Relaxed structures: Cr3Mn3O8

One point defect at a time was put into Cr3Mn3O8: O vacancy (site 2 of 3); Cr vacancy (site 2 of 2); Mn vacancy (4-fold site). The perfect cell has 28 atoms. Its lattice was held, and the atoms relaxed.

Cr3Mn3O8 (C2/m), spin-polarized, not the ground state, relaxed in r2SCAN:
{"group": "C2/m", "cell": {"a": 10.381, "b": 5.963, "c": 5.918, "beta": 123.96}, "sites": [["Cr", "2c", 0, 0, 0.5], ["Cr", "4f", 0.25, 0.25, 0.5], ["Mn", "2a", 0, 0, 0], ["Mn", "4i", 0.1205, 0.5, 0.8763], ["O", "4i", 0.2324, 0, 0.709], ["O", "4i", 0.2459, 0.5, 0.7163], ["O", "8j", 0.0175, 0.221, 0.2614]]}

Cr3Mn3O8 (C2/m), spin-polarized, not the ground state, relaxed in PBEsol:
{"group": "C2/m", "cell": {"a": 10.313, "b": 5.928, "c": 5.88, "beta": 124.05}, "sites": [["Cr", "2c", 0, 0, 0.5], ["Cr", "4f", 0.25, 0.25, 0.5], ["Mn", "2a", 0, 0, 0], ["Mn", "4i", 0.1205, 0.5, 0.8763], ["O", "4i", 0.2333, 0, 0.7103], ["O", "4i", 0.2463, 0.5, 0.7184], ["O", "8j", 0.0173, 0.2228, 0.2622]]}

Cr3Mn3O8 (C2/m), spin-polarized, not the ground state, relaxed in r2SCANh:
{"group": "C2/m", "cell": {"a": 10.373, "b": 5.955, "c": 5.908, "beta": 123.93}, "sites": [["Cr", "2c", 0, 0, 0.5], ["Cr", "4f", 0.25, 0.25, 0.5], ["Mn", "2a", 0, 0, 0], ["Mn", "4i", 0.1207, 0.5, 0.8766], ["O", "4i", 0.2317, 0, 0.7077], ["O", "4i", 0.246, 0.5, 0.7153], ["O", "8j", 0.0177, 0.2195, 0.2607]]}

Cr3Mn3O8 (C2/m), spin-polarized, not the ground state, relaxed in HSE06:
{"group": "C2/m", "cell": {"a": 10.392, "b": 5.963, "c": 5.913, "beta": 123.93}, "sites": [["Cr", "2c", 0, 0, 0.5], ["Cr", "4f", 0.25, 0.25, 0.5], ["Mn", "2a", 0, 0, 0], ["Mn", "4i", 0.1209, 0.5, 0.8765], ["O", "4i", 0.2312, 0, 0.7066], ["O", "4i", 0.2459, 0.5, 0.7141], ["O", "8j", 0.0179, 0.2184, 0.2604]]}

A neutral O vacancy (site 2 of 3) in Cr3Mn3O8 (C2/m), 28-atom cell, spin-polarized, not the ground state, relaxed in r2SCAN:
27
Lattice="0 -5.9635 0 5.2584 2.9817 -0.0228 -1.4947 2.9817 9.698" pbc="T T T"
Cr 2.635 -1.483 0.005
Mn 0.024 0 0.039
Cr 2.635 1.483 0.005
O 4.314 -1.662 1.086
O 4.314 1.662 1.086
O 2 -2.982 1.187
Mn 0.056 -2.982 1.778
Cr 3.573 2.982 2.414
Mn 1.842 0 2.892
O -0.083 0 3.646
O 2.825 -1.641 3.707
O 2.825 1.641 3.707
O -0.026 -2.982 3.764
Mn 1.878 -2.982 4.83
Cr 4.511 -1.488 4.82
Cr 4.511 1.488 4.82
O 3.787 2.982 5.91
O 0.921 -1.663 5.953
O 3.871 0 6.016
O 0.921 1.663 5.953
Mn 1.911 0 6.602
Cr 0.187 2.982 7.281
Mn 3.731 2.982 7.911
O 1.765 2.982 8.542
O -0.55 -1.674 8.632
O 1.832 0 8.593
O -0.55 1.674 8.632

A neutral O vacancy (site 2 of 3) in Cr3Mn3O8 (C2/m), 28-atom cell, spin-polarized, not the ground state, relaxed in PBEsol:
27
Lattice="0 -5.9275 0 5.2158 2.9638 -0.0241 -1.4852 2.9638 9.6388" pbc="T T T"
Cr 2.615 -1.468 0.003
Mn 0.036 0 0.047
Cr 2.615 1.468 0.003
O 4.281 -1.642 1.081
O 4.281 1.642 1.081
O 1.977 -2.964 1.173
Mn 0.058 -2.964 1.77
Cr 3.543 2.964 2.394
Mn 1.822 0 2.889
O -0.08 0 3.626
O -0.013 -2.964 3.739
O 2.803 -1.622 3.674
O 2.803 1.622 3.674
Mn 1.861 -2.964 4.797
Cr 4.47 -1.479 4.789
Cr 4.47 1.479 4.789
O 0.908 -1.642 5.92
O 0.908 1.642 5.92
O 3.738 2.964 5.875
O 3.827 0 5.974
Mn 1.891 0 6.569
Cr 0.181 2.964 7.236
Mn 3.701 2.964 7.862
O 1.818 0 8.534
O 1.755 2.964 8.489
O -0.547 -1.656 8.574
O -0.547 1.656 8.574

A neutral O vacancy (site 2 of 3) in Cr3Mn3O8 (C2/m), 28-atom cell, spin-polarized, not the ground state, relaxed in r2SCANh:
27
Lattice="0 -5.9548 0 5.253 2.9774 -0.02 -1.4879 2.9774 9.6852" pbc="T T T"
Cr 2.63 -1.482 0.011
Mn 0.017 0 0.034
Cr 2.63 1.482 0.011
O 4.308 -1.668 1.084
O 4.308 1.668 1.084
O 2.004 -2.977 1.191
Mn 0.055 -2.977 1.773
Cr 3.571 2.977 2.415
Mn 1.842 0 2.865
O -0.085 0 3.642
O 2.819 -1.65 3.716
O 2.819 1.65 3.716
O -0.028 -2.977 3.763
Cr -0.741 -4.463 4.837
Mn 1.88 -2.977 4.825
Cr -0.741 -1.492 4.837
O 0.932 -1.674 5.937
O 0.932 1.674 5.937
O 3.794 2.977 5.901
O 3.882 0 6.012
Mn 1.919 0 6.592
Cr 0.194 2.977 7.274
Mn 3.729 2.977 7.905
O 1.762 2.977 8.534
O -0.547 -1.679 8.623
O 1.825 0 8.587
O -0.547 1.679 8.623

A neutral O vacancy (site 2 of 3) in Cr3Mn3O8 (C2/m), 28-atom cell, spin-polarized, not the ground state, relaxed in HSE06:
27
Lattice="0 -5.9629 0 5.2598 2.9815 -0.0168 -1.484 2.9815 9.6986" pbc="T T T"
Cr 2.634 -1.485 0.011
Mn 0.014 0 0.032
Cr 2.634 1.485 0.011
O 4.313 -1.676 1.086
O 4.313 1.676 1.086
O 2.011 -2.981 1.194
Mn 0.054 -2.981 1.776
Cr 3.576 2.981 2.421
Mn 1.846 0 2.871
O -0.089 0 3.648
O 2.824 -1.661 3.731
O 2.824 1.661 3.731
O -0.03 -2.981 3.772
Cr -0.738 -4.469 4.844
Mn 1.885 -2.981 4.833
Cr -0.738 -1.494 4.844
O 0.94 -1.684 5.94
O 0.94 1.684 5.94
O 3.809 2.981 5.91
O 3.898 0 6.022
Mn 1.927 0 6.603
Cr 0.2 2.981 7.284
Mn 3.739 2.981 7.919
O -0.541 -1.687 8.637
O 1.827 0 8.602
O -0.541 1.687 8.637
O 1.764 2.981 8.55

A neutral Cr vacancy (site 2 of 2) in Cr3Mn3O8 (C2/m), 28-atom cell, spin-polarized, not the ground state, relaxed in r2SCAN:
27
Lattice="0 -5.9635 0 5.2584 2.9817 -0.0228 -1.4947 2.9817 9.698" pbc="T T T"
Cr 2.629 -1.491 -0.011
Mn 0 0 0
O 1.661 -0.112 0.978
O 4.359 -1.61 1.098
O 4.498 1.744 1.232
O 2.027 -2.763 1.278
Mn 0.132 -2.93 1.741
Cr 3.576 -2.988 2.356
Mn 1.807 -0.011 2.927
O 2.82 -1.639 3.741
O -0.104 0.007 3.698
O 2.816 1.656 3.704
O 0.134 -2.979 3.817
Cr -0.747 -1.491 4.849
Cr -0.747 1.491 4.849
Mn 1.882 2.982 4.838
O 0.944 1.639 5.934
O 3.63 2.979 5.859
O 0.948 -1.656 5.971
O 3.867 -0.007 5.977
Mn 1.956 0.011 6.749
Cr 0.187 2.988 7.319
Mn 3.632 2.93 7.934
O -0.734 -1.744 8.443
O 1.737 2.763 8.397
O -0.595 1.61 8.577
O 2.103 0.112 8.697

A neutral Cr vacancy (site 2 of 2) in Cr3Mn3O8 (C2/m), 28-atom cell, spin-polarized, not the ground state, relaxed in PBEsol:
27
Lattice="0 -5.9275 0 5.2158 2.9638 -0.0241 -1.4852 2.9638 9.6388" pbc="T T T"
Cr 2.608 -1.482 -0.012
Mn 0 0 0
O 1.657 -0.107 0.983
O 4.315 -1.589 1.096
O 4.455 1.727 1.239
O 1.997 -2.752 1.29
Mn 0.117 -2.915 1.743
Cr 3.54 -2.98 2.339
Mn 1.797 -0.017 2.91
O 2.809 -1.622 3.703
O -0.098 0.007 3.665
O 2.801 1.631 3.667
O 0.09 -2.962 3.779
Cr -0.743 -1.482 4.819
Cr -0.743 1.482 4.819
Mn 1.865 2.964 4.807
O 3.641 2.962 5.836
O 0.929 -1.631 5.948
O 3.828 -0.007 5.95
O 0.922 1.622 5.912
Mn 1.934 0.017 6.704
Cr 0.191 2.98 7.276
Mn 3.613 2.915 7.872
O 1.734 2.752 8.325
O -0.724 -1.727 8.376
O -0.585 1.589 8.519
O 2.074 0.107 8.632

A neutral Cr vacancy (site 2 of 2) in Cr3Mn3O8 (C2/m), 28-atom cell, spin-polarized, not the ground state, relaxed in r2SCANh:
27
Lattice="0 -5.9548 0 5.253 2.9774 -0.02 -1.4879 2.9774 9.6852" pbc="T T T"
Cr 2.627 -1.489 -0.01
Mn 0 0 0
O 1.662 -0.118 0.961
O 4.357 -1.613 1.092
O 4.504 1.753 1.225
O 2.039 -2.742 1.253
Mn 0.14 -2.925 1.72
Cr 3.58 -2.973 2.358
Mn 1.795 -0.008 2.919
O -0.107 0.008 3.71
O 2.805 1.669 3.715
O 0.188 -2.974 3.834
O 2.803 -1.649 3.758
Cr -0.744 -1.489 4.843
Cr -0.744 1.489 4.843
Mn 1.883 2.977 4.833
O 3.577 2.974 5.831
O 0.963 1.649 5.907
O 0.96 -1.669 5.95
O 3.872 -0.008 5.955
Mn 1.97 0.008 6.747
Cr 0.185 2.973 7.307
Mn 3.625 2.925 7.945
O -0.738 -1.753 8.44
O 1.726 2.742 8.412
O -0.592 1.613 8.574
O 2.104 0.118 8.705

A neutral Cr vacancy (site 2 of 2) in Cr3Mn3O8 (C2/m), 28-atom cell, spin-polarized, not the ground state, relaxed in HSE06:
27
Lattice="0 -5.9629 0 5.2598 2.9815 -0.0168 -1.484 2.9815 9.6986" pbc="T T T"
Cr 2.63 -1.491 -0.008
Mn 0 0 0
O 1.668 -0.128 0.95
O 4.365 -1.616 1.087
O 2.055 -2.729 1.247
O 4.514 1.773 1.231
Mn 0.142 -2.92 1.72
Cr 3.592 -2.968 2.366
Mn 1.794 -0.009 2.922
O -0.11 0.009 3.722
O 2.81 1.682 3.727
O 2.806 -1.655 3.774
O 0.201 -2.977 3.852
Cr -0.742 -1.491 4.849
Cr -0.742 1.491 4.849
Mn 1.888 2.981 4.841
O 3.575 2.977 5.83
O 0.97 1.655 5.907
O 0.966 -1.682 5.955
O 3.886 -0.009 5.96
Mn 1.982 0.009 6.76
Cr 0.184 2.968 7.316
Mn 3.634 2.92 7.962
O 1.721 2.729 8.435
O -0.738 -1.773 8.451
O -0.589 1.616 8.595
O 2.108 0.128 8.731

A neutral Mn vacancy (4-fold site) in Cr3Mn3O8 (C2/m), 28-atom cell, spin-polarized, not the ground state, relaxed in r2SCAN:
27
Lattice="0 -5.9635 0 5.2584 2.9817 -0.0228 -1.4947 2.9817 9.698" pbc="T T T"
Cr 2.615 -1.483 0.001
Mn 0.017 0 0.017
Cr 2.615 1.483 0.001
O 1.681 0 0.905
O 1.987 -2.982 1.137
O 4.328 -1.65 1.08
O 4.328 1.65 1.08
Mn 0.082 -2.982 1.831
Cr 3.568 2.982 2.473
O -0.181 0 3.705
O 0.17 -2.982 3.84
O 2.828 -1.717 3.772
O 2.828 1.717 3.772
Cr 4.512 1.514 4.798
Mn 1.922 2.982 4.801
Cr 4.512 4.449 4.798
O 3.6 2.982 5.877
O 0.954 -1.665 5.964
O 3.895 0 6.007
O 0.954 1.665 5.964
Mn 1.96 0 6.573
Cr 0.197 -2.982 7.241
Mn 3.681 2.982 7.889
O 1.764 2.982 8.51
O -0.572 -1.648 8.562
O -0.572 1.648 8.562
O 2.047 0 8.664

A neutral Mn vacancy (4-fold site) in Cr3Mn3O8 (C2/m), 28-atom cell, spin-polarized, not the ground state, relaxed in PBEsol:
27
Lattice="0 -5.9275 0 5.2158 2.9638 -0.0241 -1.4852 2.9638 9.6388" pbc="T T T"
Cr 2.594 -1.471 0.003
Mn 0.017 0 0.018
Cr 2.594 1.471 0.003
O 1.687 0 0.897
O 1.959 -2.964 1.139
O 4.277 -1.629 1.094
O 4.277 1.629 1.094
Mn 0.067 -2.964 1.81
Cr 3.537 2.964 2.459
O 2.817 -1.701 3.74
O -0.18 0 3.684
O 2.817 1.701 3.74
O 0.143 -2.964 3.802
Cr 4.472 1.504 4.764
Mn 1.903 2.964 4.768
Cr 4.472 4.423 4.764
O 0.943 -1.644 5.926
O 0.943 1.644 5.926
O 3.593 2.964 5.851
O 3.848 0 5.967
Mn 1.935 0 6.554
Cr 0.195 -2.964 7.195
Mn 3.661 2.964 7.835
O -0.558 -1.625 8.494
O -0.558 1.625 8.494
O 1.763 2.964 8.452
O 2.016 0 8.609

A neutral Mn vacancy (4-fold site) in Cr3Mn3O8 (C2/m), 28-atom cell, spin-polarized, not the ground state, relaxed in r2SCANh:
27
Lattice="0 -5.9548 0 5.253 2.9774 -0.02 -1.4879 2.9774 9.6852" pbc="T T T"
Cr 2.611 -1.483 0.001
Mn 0.016 0 0.015
Cr 2.611 1.483 0.001
O 1.663 0 0.903
O 1.998 -2.977 1.132
O 4.331 -1.659 1.067
O 4.331 1.659 1.067
Mn 0.093 -2.977 1.832
Cr 3.568 2.977 2.468
O -0.182 0 3.701
O 0.19 -2.977 3.848
O 2.822 -1.719 3.774
O 2.822 1.719 3.774
Cr -0.74 -1.466 4.816
Cr -0.74 1.466 4.816
Mn 1.926 2.977 4.798
O 3.586 2.977 5.862
O 0.955 -1.669 5.957
O 3.904 0 5.999
O 0.955 1.669 5.957
Mn 1.966 0 6.555
Cr 0.198 -2.977 7.233
Mn 3.673 2.977 7.883
O 1.754 2.977 8.505
O -0.574 -1.657 8.562
O -0.574 1.657 8.562
O 2.054 0 8.658

A neutral Mn vacancy (4-fold site) in Cr3Mn3O8 (C2/m), 28-atom cell, spin-polarized, not the ground state, relaxed in HSE06:
27
Lattice="0 -5.9629 0 5.2598 2.9815 -0.0168 -1.484 2.9815 9.6986" pbc="T T T"
Cr 2.614 -1.486 0.001
Mn 0.016 0 0.013
Cr 2.614 1.486 0.001
O 1.658 0 0.897
O 2.009 -2.981 1.132
O 4.339 -1.668 1.065
O 4.339 1.668 1.065
Mn 0.101 -2.981 1.836
Cr 3.576 2.981 2.474
O -0.187 0 3.709
O 2.83 -1.728 3.786
O 2.83 1.728 3.786
O 0.199 -2.981 3.861
Cr -0.737 -1.467 4.824
Cr -0.737 1.467 4.824
Mn 1.934 2.981 4.808
O 3.59 2.981 5.866
O 0.957 -1.676 5.966
O 3.919 0 6.008
O 0.957 1.676 5.966
Mn 1.975 0 6.561
Cr 0.202 -2.981 7.244
Mn 3.677 2.981 7.898
O 1.753 2.981 8.521
O -0.572 -1.666 8.579
O -0.572 1.666 8.579
O 2.061 0 8.677
